Relaxed structures from a DFT study of Ti on Cu's site in Cu2O (Pn-3m)

They can include metastable forms and reference structures, such as a clean host or a free molecule. Learned potentials proposed many of the starting structures, and made any amorphous part.

A periodic cell (Cu35O18Ti, charge +3), relaxed in r2SCAN:
54
Lattice="0 -4.2466 -8.4931 -8.4931 0 4.2466 -4.2466 8.4931 0" pbc="T T T"
O -3.132 0.949 -7.48
Ti -4.465 3.876 -7.534
Cu -4.379 -2.065 -6.449
Cu -2.034 -0.043 -6.383
Cu -6.72 4.321 -6.301
Cu -4.132 1.71 -6.096
O -5.139 3.363 -5.735
O -0.984 -1.077 -5.282
O -5.33 -0.971 -5.305
O -9.606 3.23 -5.303
Cu -6.192 2.262 -4.526
Cu -6.419 -2.068 -4.277
Cu -2.091 -2.13 -4.267
Cu -8.381 0.082 -4.275
Cu -2.083 2.005 -4.264
Cu -8.486 4.29 -4.289
Cu -4.234 4.31 -4.347
Cu -4.192 -0.007 -4.216
Cu -10.597 2.132 -4.198
O -7.246 1.239 -3.364
O -7.451 -3.249 -3.256
O -7.429 5.342 -3.203
O -3.046 0.926 -3.106
Cu -6.372 0.028 -2.265
Cu -8.385 -2.032 -2.171
Cu -4.179 2.057 -2.181
Cu -8.382 2.155 -2.223
Cu -10.499 4.249 -2.183
Cu -6.343 4.268 -2.176
Cu -8.57 6.329 -2.15
Cu -1.911 0.024 -1.937
Cu -4.195 6.444 -1.943
O -5.289 3.143 -1.182
O -5.476 -1.147 -1.143
O -9.551 3.081 -1.118
O -5.118 7.539 -0.702
Cu -4.394 -0.064 -0.102
Cu -6.382 2.135 -0.085
Cu -4.221 4.172 -0.083
Cu -6.443 6.356 -0.076
Cu -2.162 2.13 0.034
Cu -8.544 4.19 -0.027
Cu -10.727 6.311 0.015
Cu -8.49 0.017 0.075
O -3.388 1.089 0.942
O -7.516 5.327 1.017
O -7.444 1.16 1.073
O -11.772 5.291 1.153
Cu -6.385 0.062 2.098
Cu -8.496 2.232 2.137
Cu -6.395 4.328 2.103
Cu -8.541 6.423 2.105
Cu -10.643 4.24 2.189
O -9.543 3.22 3.286

A periodic cell (Cu35O18Ti, charge +1), relaxed in r2SCAN:
54
Lattice="0 -4.2466 -8.4931 -8.4931 0 4.2466 -4.2466 8.4931 0" pbc="T T T"
Ti -4.621 4.008 -7.514
O -3.038 0.736 -7.422
Cu -4.359 -2.099 -6.441
Cu -6.367 0.059 -6.378
Cu -1.962 -0.205 -6.298
Cu -3.953 1.844 -6.208
Cu -6.916 4.276 -6.148
O -5.15 3.309 -5.741
O -5.305 -0.999 -5.288
O -9.669 3.161 -5.296
O -0.923 -1.15 -5.119
Cu -6.256 2.267 -4.573
Cu -4.268 4.304 -4.387
Cu -6.417 -2.088 -4.284
Cu -8.361 0.1 -4.258
Cu -2.128 -2.186 -4.194
Cu -4.169 0.007 -4.235
Cu -10.617 2.003 -4.194
Cu -8.584 4.233 -4.25
O -7.477 -3.237 -3.281
O -7.221 1.242 -3.335
O -7.545 5.322 -3.172
O -3.045 0.949 -3.109
Cu -10.619 4.054 -2.276
Cu -8.412 -2.019 -2.176
Cu -6.378 0.023 -2.227
Cu -4.163 2.093 -2.19
Cu -8.363 2.161 -2.201
Cu -6.399 4.292 -2.164
Cu -8.615 6.331 -2.077
Cu -1.937 0.096 -1.88
Cu -4.242 6.431 -1.913
O -5.29 3.183 -1.219
O -5.515 -1.14 -1.071
O -9.525 3.1 -1.104
O -5.149 7.548 -0.709
Cu -4.421 -0.019 -0.08
Cu -6.353 2.171 -0.09
Cu -4.189 4.104 -0.056
Cu -6.494 6.381 -0.092
Cu -10.551 2.016 -0.009
Cu -2.115 2.16 -0.007
Cu -8.522 4.205 -0.013
Cu -10.8 6.327 0.061
Cu -8.462 0.027 0.162
O -3.354 1.106 0.911
O -7.496 5.319 1.048
O -7.392 1.2 1.087
O -11.856 5.281 1.157
Cu -6.384 0.047 2.105
Cu -8.466 2.282 2.111
Cu -8.535 6.401 2.139
Cu -10.668 4.29 2.179
O -9.513 3.294 3.233

A periodic cell (Cu35O18Ti, charge +1, atomic moments summing to 1.7 μB), relaxed in r2SCAN:
54
Lattice="0 -4.2466 -8.4931 -8.4931 0 4.2466 -4.2466 8.4931 0" pbc="T T T"
Ti -4.285 4.216 -8.43
O -3.189 1.075 -7.437
Cu -4.222 -2.129 -6.417
Cu -2.146 0.002 -6.375
Cu -4.257 2.143 -6.364
Cu -6.354 4.225 -6.384
O -5.262 -1.033 -5.375
O -1.076 -1.076 -5.343
O -9.549 3.237 -5.278
O -5.299 3.203 -5.266
Cu -6.328 -2.092 -4.324
Cu -4.231 0.016 -4.275
Cu -2.103 -2.111 -4.236
Cu -8.493 0.008 -4.242
Cu -6.368 2.149 -4.215
Cu -2.13 2.128 -4.237
Cu -10.62 2.174 -4.227
Cu -4.2 4.237 -4.22
Cu -8.472 4.281 -4.212
O -7.351 -3.123 -3.196
O -7.458 1.092 -3.185
O -3.201 1.076 -3.186
O -7.379 5.315 -3.16
Cu -6.395 0.004 -2.16
Cu -8.47 -2.118 -2.136
Cu -4.23 -2.125 -2.145
Cu -2.132 0.007 -2.14
Cu -8.502 2.138 -2.095
Cu -4.266 2.129 -2.126
Cu -10.604 4.237 -2.13
Cu -6.342 4.245 -2.092
Cu -4.205 6.341 -2.149
O -5.333 -1.075 -1.124
O -5.335 7.372 -1.123
O -9.56 3.192 -1.037
O -5.305 3.169 -1.032
Cu -8.519 -0.004 -0.034
Cu -4.266 -0.039 -0.045
Cu -6.397 2.113 -0.001
Cu -2.119 2.061 -0.001
Cu -4.248 4.243 0.013
Cu -8.5 4.261 0.016
Cu -10.598 6.349 -0.038
Cu -6.371 6.382 0.053
O -7.452 1.036 1.04
O -3.203 0.999 1.04
O -11.606 5.292 1.067
O -7.464 5.331 1.095
Cu -6.392 0.012 2.144
Cu -8.489 2.1 2.127
Cu -10.564 4.22 2.133
Cu -6.377 4.262 2.114
Cu -8.52 6.391 2.16
O -9.541 3.154 3.217

A periodic cell (Cu35O18Ti, charge +2, atomic moments summing to 0.9 μB), relaxed in r2SCAN:
54
Lattice="0 -4.2466 -8.4931 -8.4931 0 4.2466 -4.2466 8.4931 0" pbc="T T T"
O -3.099 0.906 -7.466
Ti -4.511 3.904 -7.528
Cu -4.389 -2.06 -6.43
Cu -2.017 -0.089 -6.369
Cu -6.767 4.334 -6.263
Cu -4.096 1.718 -6.086
O -5.174 3.343 -5.725
O -5.331 -0.964 -5.286
O -9.598 3.218 -5.311
O -0.965 -1.089 -5.243
Cu -6.224 2.252 -4.532
Cu -4.253 4.299 -4.365
Cu -6.414 -2.069 -4.271
Cu -8.38 0.086 -4.27
Cu -2.08 2.003 -4.257
Cu -8.499 4.284 -4.28
Cu -2.086 -2.143 -4.246
Cu -4.184 -0.011 -4.2
Cu -10.571 2.084 -4.216
O -7.444 -3.239 -3.256
O -7.243 1.232 -3.347
O -7.444 5.338 -3.191
O -3.044 0.931 -3.094
Cu -8.395 -2.044 -2.164
Cu -6.369 0.03 -2.241
Cu -4.167 2.057 -2.155
Cu -8.386 2.154 -2.215
Cu -10.513 4.226 -2.195
Cu -6.347 4.266 -2.176
Cu -8.572 6.327 -2.127
Cu -1.909 0.041 -1.926
Cu -4.192 6.424 -1.942
O -5.287 3.152 -1.179
O -5.474 -1.145 -1.121
O -9.549 3.082 -1.108
O -5.114 7.53 -0.726
Cu -4.416 -0.039 -0.08
Cu -6.373 2.144 -0.075
Cu -4.209 4.163 -0.068
Cu -6.433 6.353 -0.088
Cu -2.174 2.152 0.008
Cu -8.533 4.189 -0.029
Cu -10.74 6.31 0.015
Cu -8.47 0.019 0.093
O -3.4 1.115 0.943
O -7.502 5.325 1.009
O -7.434 1.17 1.087
O -11.793 5.28 1.134
Cu -6.38 0.057 2.102
Cu -8.493 2.243 2.14
Cu -6.383 4.334 2.105
Cu -8.531 6.42 2.096
Cu -10.645 4.262 2.174
O -9.542 3.246 3.268

A periodic cell (Cu79O40Ti, charge +3), relaxed in r2SCAN:
120
Lattice="4.2466 8.4931 8.4931 8.4931 -4.2466 8.4931 4.2466 8.4931 -8.4931" pbc="T T T"
Cu 4.244 8.48 -4.367
Cu 6.367 6.306 -4.279
Cu 6.316 10.559 -4.245
O 5.334 5.254 -3.176
O 5.25 9.481 -3.195
Cu 4.264 6.365 -2.168
Cu 6.38 4.159 -2.113
Cu 8.55 6.277 -2.086
Cu 6.35 8.436 -2.136
Cu 8.485 10.534 -2.138
Cu 6.369 12.719 -2.097
O 3.112 3.211 -1.094
O 7.439 7.368 -1.097
O 7.407 11.598 -1.081
Cu 2.059 2.114 -0.051
Cu 8.398 4.217 0.001
Cu 4.196 4.25 -0.028
Cu 6.347 6.347 -0.016
Cu 8.473 8.451 -0.02
Cu 6.331 10.572 0.002
Cu 8.526 12.6 -0.026
Cu 10.558 6.361 0.07
O 1.02 0.982 0.999
Ti 12.507 3.854 0.994
O 5.26 5.297 1.044
O 9.541 9.522 1.037
O 9.619 13.639 1.032
O 5.275 0.996 1.141
O 9.357 5.379 1.057
O 5.247 9.563 1.088
Cu 12.791 6.456 2.048
Cu 2.279 0.064 2.071
Cu 8.477 2.152 2.144
Cu 6.289 4.232 2.134
Cu 4.237 6.364 2.144
Cu 8.306 6.427 2.144
Cu 10.585 8.483 2.135
Cu 8.484 10.579 2.106
Cu 10.714 12.647 2.142
Cu 4.18 2.057 2.169
Cu 6.3 8.515 2.173
Cu 10.249 4.316 2.288
Cu 8.583 14.397 2.389
O 11.819 3.3 2.763
O 3.191 -1.113 3.171
O 3.139 3.153 3.214
O 7.376 3.19 3.197
O 11.664 7.402 3.168
O 7.443 11.681 3.153
O 7.301 7.448 3.292
O 11.748 11.637 3.277
Cu 10.755 2.246 3.996
Cu 8.574 0.066 4.248
Cu 8.473 4.25 4.223
Cu 10.583 6.354 4.227
Cu 8.495 12.716 4.248
Cu 4.273 -0.09 4.265
Cu 6.368 2.087 4.28
Cu 4.17 4.234 4.312
Cu 8.419 8.505 4.301
Cu 12.725 8.461 4.254
Cu 10.651 10.569 4.297
Cu 6.354 10.672 4.252
Cu 12.842 12.663 4.349
Cu 6.24 6.379 4.355
O 9.71 1.22 5.152
O 5.337 0.975 5.327
O 9.507 5.321 5.303
O 9.527 9.549 5.336
O 13.816 9.515 5.31
O 5.319 9.598 5.335
O 5.177 5.316 5.428
O 13.929 13.677 5.439
Cu 10.646 0.085 6.28
Cu 8.576 2.162 6.276
Cu 10.623 4.252 6.306
Cu 8.505 -2.073 6.378
Cu 6.387 -0.064 6.43
Cu 6.302 4.197 6.378
Cu 12.693 6.316 6.374
Cu 8.441 6.374 6.389
Cu 6.387 8.513 6.36
Cu 10.579 8.469 6.392
Cu 12.783 10.544 6.428
Cu 8.453 10.633 6.371
Cu 4.279 6.461 6.583
Cu 15.058 12.743 6.576
O 7.435 3.124 7.368
O 11.692 3.196 7.363
O 11.646 7.398 7.442
O 7.445 -1.115 7.53
O 7.372 7.43 7.476
O 11.657 11.563 7.462
O 16.107 11.8 7.819
Cu 10.638 2.129 8.441
Cu 14.795 10.569 8.395
Cu 8.533 -0.018 8.527
Cu 6.376 2.073 8.458
Cu 8.48 4.168 8.472
Cu 12.725 4.248 8.473
Cu 6.353 6.347 8.549
Cu 10.592 6.322 8.504
Cu 8.456 8.465 8.545
Cu 12.693 8.46 8.528
Cu 10.581 10.529 8.541
O 9.594 1.079 9.543
O 9.543 5.224 9.547
O 13.764 9.562 9.56
Cu 10.59 -0.039 10.611
Cu 8.534 2.115 10.641
Cu 8.519 6.296 10.633
Cu 14.873 8.525 10.609
Cu 10.623 4.216 10.651
Cu 12.712 6.38 10.68
Cu 10.608 8.447 10.706
O 11.701 3.182 11.734
O 11.696 7.437 11.797
Cu 10.65 2.103 12.781
Cu 12.731 4.252 12.819
Cu 10.678 6.314 12.855

A periodic cell (Cu79O40Ti, charge +1), relaxed in r2SCAN:
120
Lattice="4.2466 8.4931 8.4931 8.4931 -4.2466 8.4931 4.2466 8.4931 -8.4931" pbc="T T T"
Cu 6.433 6.356 -4.278
Cu 6.301 10.581 -4.251
O 5.179 9.495 -3.278
O 5.344 5.299 -3.235
Cu 6.351 4.198 -2.152
Cu 2.162 4.303 -2.226
Cu 4.262 6.357 -2.189
Cu 6.279 8.47 -2.207
Cu 8.509 6.351 -2.083
Cu 8.48 10.572 -2.12
O 3.074 3.172 -1.081
O 7.345 7.424 -1.131
O 7.37 11.613 -1.081
Cu 8.433 8.453 -0.055
Cu 2.028 2.072 -0.03
Cu 4.152 4.227 -0.025
Cu 8.27 4.278 0.004
Cu 6.278 6.375 -0.046
Cu 6.289 10.582 -0.014
Cu 8.561 12.512 -0.012
Cu 10.49 6.38 0.07
O 0.98 0.981 1.034
Ti 12.377 3.941 0.981
O 5.22 5.298 1.023
O 9.207 5.454 1.047
O 9.537 9.48 1.006
O 9.758 13.407 1.038
O 5.25 0.979 1.104
O 5.206 9.563 1.063
Cu 2.131 -0.264 1.962
Cu 12.65 6.437 2.029
Cu 8.483 2.175 2.114
Cu 2.128 4.167 2.126
Cu 6.266 4.241 2.111
Cu 10.582 8.481 2.133
Cu 8.501 10.561 2.077
Cu 6.378 12.747 2.068
Cu 4.21 2.057 2.169
Cu 4.223 6.355 2.152
Cu 8.212 6.491 2.165
Cu 6.242 8.537 2.182
Cu 10.815 12.457 2.174
Cu 10.178 4.433 2.328
Cu 8.908 14.587 2.28
O 11.752 3.251 2.707
O 7.473 11.692 3.111
O 3.294 -1.097 3.176
O 3.178 3.142 3.239
O 7.369 3.204 3.167
O 11.643 7.447 3.223
O 7.245 7.51 3.334
O 11.882 11.557 3.358
Cu 10.716 2.211 3.901
Cu 12.704 4.226 4.022
Cu 8.585 0.07 4.223
Cu 8.441 4.247 4.24
Cu 10.56 6.358 4.24
Cu 6.404 10.682 4.228
Cu 8.541 12.768 4.152
Cu 4.312 -0.036 4.272
Cu 6.373 2.107 4.262
Cu 4.199 4.24 4.323
Cu 4.268 8.532 4.319
Cu 8.408 8.536 4.32
Cu 12.723 8.482 4.295
Cu 10.691 10.554 4.335
Cu 6.239 6.385 4.393
Cu 12.9 12.675 4.408
O 9.748 1.196 5.123
O 9.497 5.305 5.315
O 5.35 9.635 5.322
O 13.803 9.556 5.336
O 5.349 1.034 5.35
O 9.536 9.556 5.357
O 5.21 5.29 5.46
O 13.927 13.757 5.484
Cu 8.61 2.131 6.241
Cu 10.593 4.235 6.338
Cu 12.672 6.328 6.335
Cu 8.498 -2.07 6.365
Cu 6.389 -0.044 6.423
Cu 6.361 4.185 6.401
Cu 8.423 6.358 6.385
Cu 6.381 8.514 6.358
Cu 10.574 8.464 6.417
Cu 14.842 8.506 6.411
Cu 8.442 10.617 6.393
Cu 12.74 10.578 6.432
Cu 4.295 6.422 6.607
Cu 15.013 12.811 6.649
O 7.479 3.063 7.36
O 11.679 3.16 7.357
O 11.59 11.593 7.441
O 7.411 -1.13 7.506
O 7.342 7.395 7.46
O 11.646 7.38 7.45
O 16.093 11.782 7.773
Cu 6.404 2.002 8.426
Cu 10.642 2.078 8.435
Cu 14.778 10.562 8.358
Cu 8.506 -0.07 8.528
Cu 8.519 4.112 8.469
Cu 12.699 4.229 8.459
Cu 6.43 6.183 8.529
Cu 10.604 6.289 8.507
Cu 8.427 8.426 8.528
Cu 12.688 8.459 8.521
Cu 10.522 10.543 8.509
O 9.612 1.004 9.526
O 9.568 5.18 9.548
O 13.757 9.563 9.539
Cu 8.573 6.282 10.631
Cu 8.623 2.045 10.677
Cu 10.646 4.193 10.666
Cu 12.698 6.405 10.657
Cu 10.586 8.46 10.689
O 11.726 3.184 11.767
O 11.686 7.46 11.779
Cu 10.655 2.113 12.8
Cu 10.677 6.363 12.872

A periodic cell (Cu79O40Ti, charge +2, atomic moments summing to 0.9 μB), relaxed in r2SCAN:
120
Lattice="4.2466 8.4931 8.4931 8.4931 -4.2466 8.4931 4.2466 8.4931 -8.4931" pbc="T T T"
Cu 6.37 6.309 -4.282
Cu 6.336 10.55 -4.232
O 5.339 5.256 -3.181
O 5.233 9.478 -3.214
Cu 2.166 4.322 -2.211
Cu 4.274 6.359 -2.16
Cu 6.338 8.442 -2.156
Cu 6.383 4.165 -2.11
Cu 8.558 6.311 -2.092
Cu 8.484 10.539 -2.13
Cu 6.377 12.724 -2.088
O 3.122 3.207 -1.086
O 7.431 7.392 -1.107
O 7.412 11.603 -1.072
Cu 2.073 2.103 -0.047
Cu 4.205 4.246 -0.019
Cu 8.383 4.232 0.01
Cu 6.348 6.355 -0.03
Cu 8.477 8.456 -0.021
Cu 6.343 10.567 0.006
Cu 8.538 12.597 -0.016
Cu 10.542 6.391 0.062
O 1.027 0.988 1.009
Ti 12.436 3.913 0.991
O 5.275 5.3 1.041
O 9.553 9.513 1.045
O 9.664 13.583 1.049
O 5.277 0.976 1.127
O 9.349 5.393 1.053
O 5.255 9.555 1.084
Cu 2.248 -0.003 2.046
Cu 8.479 2.145 2.136
Cu 2.139 4.188 2.147
Cu 6.296 4.227 2.131
Cu 8.312 6.437 2.147
Cu 12.805 6.457 2.073
Cu 8.497 10.572 2.114
Cu 10.757 12.6 2.15
Cu 6.39 12.764 2.108
Cu 4.206 2.037 2.179
Cu 4.253 6.355 2.152
Cu 6.309 8.511 2.17
Cu 10.6 8.483 2.15
Cu 10.179 4.31 2.336
Cu 8.611 14.431 2.355
O 11.787 3.287 2.763
O 3.206 -1.124 3.166
O 3.181 3.135 3.242
O 7.377 3.18 3.196
O 11.678 7.408 3.189
O 7.451 11.676 3.151
O 7.307 7.45 3.296
O 11.793 11.611 3.297
Cu 10.736 2.223 3.971
Cu 12.717 4.245 4.096
Cu 8.582 0.063 4.245
Cu 8.454 4.245 4.239
Cu 10.595 6.344 4.231
Cu 8.507 12.72 4.235
Cu 4.271 -0.088 4.261
Cu 6.363 2.085 4.279
Cu 4.208 4.222 4.336
Cu 4.256 8.514 4.333
Cu 8.431 8.502 4.305
Cu 12.742 8.455 4.276
Cu 10.677 10.556 4.309
Cu 6.371 10.671 4.258
Cu 6.251 6.375 4.358
Cu 12.863 12.663 4.362
O 9.72 1.206 5.154
O 5.329 0.981 5.327
O 9.518 5.305 5.303
O 9.537 9.546 5.343
O 13.823 9.522 5.324
O 5.213 5.307 5.448
O 5.33 9.613 5.351
O 13.936 13.702 5.442
Cu 8.588 2.14 6.281
Cu 10.62 4.238 6.322
Cu 8.517 -2.06 6.401
Cu 6.393 -0.046 6.428
Cu 6.351 4.2 6.402
Cu 12.689 6.309 6.365
Cu 8.452 6.361 6.379
Cu 6.395 8.513 6.366
Cu 10.588 8.465 6.4
Cu 12.778 10.547 6.434
Cu 8.463 10.627 6.381
Cu 4.293 6.449 6.589
Cu 15.052 12.775 6.596
O 7.47 3.104 7.388
O 11.697 3.184 7.373
O 11.652 7.386 7.445
O 7.447 -1.088 7.531
O 7.38 7.409 7.46
O 11.654 11.567 7.47
O 16.104 11.791 7.796
Cu 14.808 10.559 8.396
Cu 8.543 -0.021 8.549
Cu 6.406 2.056 8.474
Cu 10.662 2.105 8.453
Cu 8.523 4.143 8.493
Cu 12.731 4.234 8.48
Cu 6.397 6.273 8.525
Cu 10.613 6.309 8.518
Cu 8.451 8.445 8.536
Cu 12.698 8.455 8.524
Cu 10.579 10.525 8.54
O 9.633 1.05 9.564
O 9.577 5.207 9.57
O 13.769 9.554 9.554
Cu 8.537 6.275 10.646
Cu 8.582 2.089 10.666
Cu 10.659 4.204 10.671
Cu 12.722 6.375 10.674
Cu 10.618 8.44 10.693
O 11.732 3.171 11.757
O 11.71 7.438 11.789
Cu 10.665 2.1 12.795
Cu 10.689 6.328 12.854

A periodic cell (Cu35O18Ti, charge +1), relaxed in r2SCAN:
54
Lattice="0 -4.2466 -8.4931 -8.4931 0 4.2466 -4.2466 8.4931 0" pbc="T T T"
O -3.182 1.074 -7.489
Cu -3.945 -2.267 -6.4
Cu -2.141 -0.021 -6.414
Cu -4.291 1.977 -6.294
Cu -6.543 3.992 -5.984
O -5.212 -1.33 -5.382
O -9.482 3.146 -5.382
O -1.094 -1.052 -5.282
O -5.323 2.873 -5.025
Cu -6.475 -2.275 -4.407
Cu -2.195 2.172 -4.358
Cu -2.141 -2.188 -4.26
Cu -4.224 -0.157 -4.333
Cu -8.529 0.11 -4.258
Cu -10.561 2.12 -4.281
Cu -8.468 4.208 -4.269
Cu -4.336 4.173 -4.184
Cu -6.422 1.896 -3.954
O -7.732 -3.206 -3.39
O -3.192 1.002 -3.331
O -7.419 5.237 -3.155
O -7.568 0.912 -2.907
Cu -10.907 4.223 -2.281
Cu -4.211 2.034 -2.175
Cu -4.321 6.536 -2.157
Cu -8.364 -2.002 -2.069
Cu -1.96 0.326 -2.09
Cu -6.381 4.171 -2.055
Cu -8.42 6.35 -2.101
Cu -6.344 -0.083 -1.968
Cu -8.636 2.148 -2.043
O -9.721 3.354 -1.159
O -5.267 3.084 -1.059
O -5.113 -1.034 -0.983
O -5.262 7.545 -0.941
Cu -2.281 2.429 -0.417
Cu -8.524 4.274 -0.077
Cu -10.627 6.463 -0.082
Cu -3.922 0 0.004
Cu -6.347 2.069 0.039
Cu -4.212 4.197 -0.035
Cu -8.549 0.021 0.064
Cu -6.223 6.361 0.205
Ti -0.953 0.37 0.366
O -11.873 5.512 0.887
O -2.684 1.036 1.024
O -7.443 1.06 1.123
O -7.35 5.154 1.059
Cu -10.705 4.548 1.927
Cu -8.513 2.296 2.011
Cu -6.283 -0.009 2.067
Cu -6.278 4.042 2.083
Cu -8.373 6.301 2.102
O -9.522 3.572 2.914

A periodic cell (Cu79O40Ti, charge +1), relaxed in r2SCAN:
120
Lattice="4.2466 8.4931 8.4931 8.4931 -4.2466 8.4931 4.2466 8.4931 -8.4931" pbc="T T T"
Cu 6.337 6.354 -4.284
Cu 6.377 10.66 -4.293
Cu 4.304 8.437 -4.074
O 5.356 5.254 -3.166
O 5.33 9.655 -3.166
Cu 8.497 6.371 -2.199
Cu 8.425 10.698 -2.203
Cu 6.449 4.252 -2.083
Cu 4.306 6.292 -2.053
Cu 6.384 8.534 -2.149
Cu 2.125 4.132 -1.983
O 7.434 7.43 -1.125
O 3.224 3.065 -0.958
O 7.418 11.687 -1.025
Cu 10.359 6.599 -0.412
Cu 1.996 2.011 -0.062
Cu 8.547 8.453 -0.074
Cu 6.429 2.175 0.004
Cu 4.295 4.189 0.041
Cu 8.762 4.292 -0.006
Cu 6.386 6.369 -0.042
Cu 8.5 12.76 0.002
Cu 4.304 8.449 0.074
Cu 6.391 10.597 0.057
Ti 11.793 4.569 0.336
O 0.758 0.973 0.868
O 5.306 1.074 0.967
O 10.066 5.177 1.044
O 9.618 9.521 0.978
O 9.553 13.843 1.046
O 5.362 5.305 1.054
O 5.378 9.5 1.137
Cu 1.874 -0.068 1.95
Cu 8.866 6.248 2.045
Cu 4.292 2.137 2.069
Cu 6.45 4.244 2.087
Cu 4.314 6.374 2.136
Cu 6.486 8.37 2.089
Cu 10.682 8.48 2.076
Cu 8.534 10.503 2.106
Cu 10.598 12.754 2.103
Cu 8.596 2.089 2.155
Cu 2.14 4.217 2.153
Cu 12.918 6.468 2.16
Cu 6.433 12.618 2.207
Cu 8.499 14.792 2.243
Cu 10.511 3.986 2.536
O 7.615 7.227 3.011
O 3.017 -1.019 3.055
O 3.262 3.187 3.172
O 7.514 3.191 3.157
O 11.734 7.448 3.199
O 7.505 11.533 3.24
O 11.616 11.673 3.194
O 11.767 2.974 3.523
Cu 4.094 0.062 4.083
Cu 6.328 2.173 4.131
Cu 8.55 8.362 4.134
Cu 8.579 4.222 4.244
Cu 4.281 4.295 4.241
Cu 6.468 6.338 4.163
Cu 10.702 6.322 4.245
Cu 10.573 10.576 4.24
Cu 12.699 12.757 4.205
Cu 8.487 -0.057 4.286
Cu 12.735 8.543 4.295
Cu 6.371 10.544 4.298
Cu 8.545 12.626 4.306
Cu 10.658 1.933 4.519
O 5.146 1.162 5.118
O 13.806 13.829 5.197
O 9.648 5.257 5.326
O 5.308 5.427 5.274
O 9.505 9.475 5.259
O 5.243 9.576 5.381
O 13.807 9.603 5.364
O 9.49 0.917 5.483
Cu 6.31 0.24 6.199
Cu 8.424 -1.979 6.344
Cu 6.367 4.36 6.339
Cu 8.539 6.345 6.324
Cu 6.38 8.486 6.323
Cu 8.472 2.14 6.42
Cu 12.734 6.426 6.408
Cu 4.296 6.483 6.396
Cu 10.6 8.478 6.353
Cu 14.858 8.549 6.446
Cu 8.467 10.523 6.37
Cu 12.769 10.665 6.441
Cu 15.038 13.023 6.369
Cu 10.674 4.207 6.451
O 7.412 -0.726 7.285
O 7.427 3.297 7.402
O 7.443 7.405 7.36
O 11.745 3.133 7.501
O 11.665 7.473 7.472
O 15.977 11.749 7.519
O 11.792 11.776 7.531
Cu 6.377 2.187 8.442
Cu 6.413 6.338 8.449
Cu 8.483 8.487 8.425
Cu 8.477 0.161 8.474
Cu 8.507 4.306 8.503
Cu 10.623 6.381 8.532
Cu 12.774 8.479 8.55
Cu 10.661 2.105 8.573
Cu 15.062 10.528 8.649
O 9.572 1.069 9.637
O 9.568 5.325 9.611
O 13.895 9.465 9.633
Cu 10.626 8.527 10.53
Cu 8.422 6.409 10.577
Cu 12.777 6.364 10.614
Cu 8.488 2.14 10.665
Cu 10.63 4.233 10.65
O 11.692 7.481 11.599
O 11.714 3.164 11.696
Cu 10.601 6.416 12.629
Cu 10.638 2.144 12.782
Cu 12.73 4.243 12.786

A periodic cell (Cu35O18Ti, charge +3), relaxed in HSE06:
54
Lattice="0 -4.2466 -8.4931 -8.4931 0 4.2466 -4.2466 8.4931 0" pbc="T T T"
O -3.121 0.956 -7.5
Ti -4.458 3.857 -7.544
Cu -4.368 -2.053 -6.437
Cu -2.028 -0.049 -6.399
Cu -6.69 4.346 -6.337
Cu -4.121 1.724 -6.139
O -5.129 3.373 -5.772
O -0.983 -1.078 -5.287
O -5.328 -0.966 -5.296
O -9.594 3.241 -5.292
Cu -6.2 2.275 -4.519
Cu -4.22 4.307 -4.352
Cu -6.42 -2.094 -4.289
Cu -2.08 -2.117 -4.253
Cu -8.396 0.084 -4.271
Cu -2.086 2.021 -4.252
Cu -8.478 4.288 -4.272
Cu -4.197 -0.005 -4.211
Cu -10.605 2.139 -4.217
O -7.256 1.229 -3.365
O -7.479 -3.293 -3.26
O -7.418 5.343 -3.204
O -3.061 0.941 -3.114
Cu -6.377 0.031 -2.256
Cu -8.4 -2.054 -2.174
Cu -8.387 2.143 -2.213
Cu -4.192 2.071 -2.185
Cu -10.499 4.251 -2.165
Cu -6.336 4.26 -2.185
Cu -8.553 6.338 -2.152
Cu -1.937 0.017 -1.936
Cu -4.199 6.444 -1.944
O -5.469 -1.147 -1.15
O -5.297 3.146 -1.175
O -9.549 3.083 -1.111
O -5.121 7.545 -0.671
Cu -4.407 -0.046 -0.111
Cu -6.386 2.139 -0.071
Cu -4.231 4.179 -0.086
Cu -2.157 2.125 0.025
Cu -8.543 4.194 -0.019
Cu -10.724 6.322 0.013
Cu -6.436 6.351 -0.027
Cu -8.473 0.02 0.051
O -3.386 1.099 0.937
O -7.522 5.321 1.039
O -7.443 1.147 1.077
O -11.764 5.298 1.147
Cu -6.39 0.061 2.114
Cu -6.401 4.314 2.109
Cu -8.555 6.414 2.111
Cu -8.496 2.2 2.155
Cu -10.637 4.239 2.181
O -9.54 3.211 3.284

A periodic cell (Cu35O18Ti, charge +2, net moment 1 μB), relaxed in HSE06:
54
Lattice="0 -4.2466 -8.4931 -8.4931 0 4.2466 -4.2466 8.4931 0" pbc="T T T"
Ti -4.518 3.908 -7.563
O -3.09 0.907 -7.482
Cu -4.369 -2.046 -6.416
Cu -2.012 -0.082 -6.376
Cu -6.747 4.343 -6.285
Cu -4.104 1.734 -6.142
O -5.161 3.355 -5.757
O -5.331 -0.964 -5.276
O -9.583 3.216 -5.302
O -0.968 -1.085 -5.246
Cu -6.214 2.27 -4.523
Cu -4.24 4.296 -4.37
Cu -6.411 -2.094 -4.273
Cu -8.395 0.087 -4.267
Cu -8.5 4.274 -4.26
Cu -2.087 -2.126 -4.236
Cu -4.193 -0.004 -4.195
Cu -2.084 2.027 -4.245
Cu -10.565 2.07 -4.238
O -7.249 1.228 -3.355
O -7.46 -3.265 -3.241
O -7.437 5.336 -3.197
O -3.063 0.957 -3.105
Cu -6.363 0.046 -2.234
Cu -8.39 2.141 -2.211
Cu -4.19 2.081 -2.166
Cu -10.514 4.228 -2.167
Cu -6.349 4.26 -2.18
Cu -8.389 -2.048 -2.145
Cu -8.55 6.345 -2.135
Cu -4.201 6.417 -1.959
Cu -1.951 0.021 -1.936
O -5.301 3.161 -1.167
O -5.456 -1.133 -1.127
O -9.542 3.083 -1.104
O -5.135 7.519 -0.725
Cu -4.41 -0.023 -0.089
Cu -6.381 2.149 -0.058
Cu -4.224 4.174 -0.068
Cu -2.18 2.159 0.007
Cu -8.536 4.194 -0.022
Cu -10.72 6.324 0.018
Cu -6.427 6.335 -0.044
Cu -8.454 0.026 0.069
O -3.394 1.124 0.947
O -7.507 5.311 1.03
O -7.428 1.152 1.095
O -11.775 5.283 1.122
Cu -6.383 0.05 2.126
Cu -6.394 4.309 2.111
Cu -8.543 6.401 2.097
Cu -8.491 2.202 2.162
Cu -10.642 4.243 2.165
O -9.538 3.232 3.266
